AuBiSn2O6 (Pmm2)

This crystal was built from AuSbSn2O6 (Pmm2; itself made from PbTiO3 by substitution) by replacing Sb by Bi.

How was it computed?
We optimised the atoms and lattice with plane-wave PBE in VASP, keeping the symmetry. We then ran the hybrid HSE06@PBE (GPAW) on the result. For comparison we relaxed it with the machine-learned potential MACE-MPA-0.

Computing times, on virtual CPUs of a shared server
Method | k-points | One run
PBE (VASP) | 7×3×7 | not given
HSE06@PBE (GPAW) | 4×2×4 | 4.8 min on 4 CPUs
MACE-MPA-0 | n/a | under 1 s on 1 CPU
One run is the wall time to compute the 10-atom cell from scratch, at fixed geometry with those k-points, plus any analysis of its bands, orbitals and charges, which differs between methods.

A machine-learned potential finds that this structure, once disturbed, distorts and gains at least 55 meV per atom. Spin-orbit coupling is left out of the properties listed below, though the crystal holds Bi. In PBE, the valence edge lies off the points of symmetry and was only roughly located, which at times puts the hole mass 10% or more off.

Where are the atoms?
data_AuBiSn2O6
_symmetry_space_group_name_H-M 'Pmm2'
_symmetry_Int_Tables_number 25
_cell_length_a 4.101
_cell_length_b 8.717
_cell_length_c 4.045
_cell_angle_alpha 90
_cell_angle_beta 90
_cell_angle_gamma 90
loop_
_atom_site_label
_atom_site_fract_x
_atom_site_fract_y
_atom_site_fract_z
O1 0.5 0 0.5774
O2 0 0.3045 0.4858
O3 0.5 0.276 0.9832
O4 0.5 0.5 0.552
Sn1 0.5 0.2517 0.4745
Bi1 0 0.5 0.8637
Au1 0 0 0.7395

What does the calculation predict?
Property | Method and value
Band gap (eV) | PBE gives 0.44, HSE06@PBE gives 1.25
Formation energy (eV/atom) | PBE gives −1.029, MACE-MPA-0 gives −1.196
Volume per atom (Å³) | PBE gives 14.46, MACE-MPA-0 gives 14.56
Harmonic-mean electron mass (m_e) | PBE gives 0.649
Harmonic-mean hole mass (m_e) | PBE gives 1.70

In PBE the gap is indirect; the valence edge is mainly Au d and O p; the conduction edge is mainly Sn s and O p.

What is known of its stability?
At 0 K, MACE-MPA-0 finds it unstable, with imaginary vibration at the zone centre (down to 49i cm⁻¹).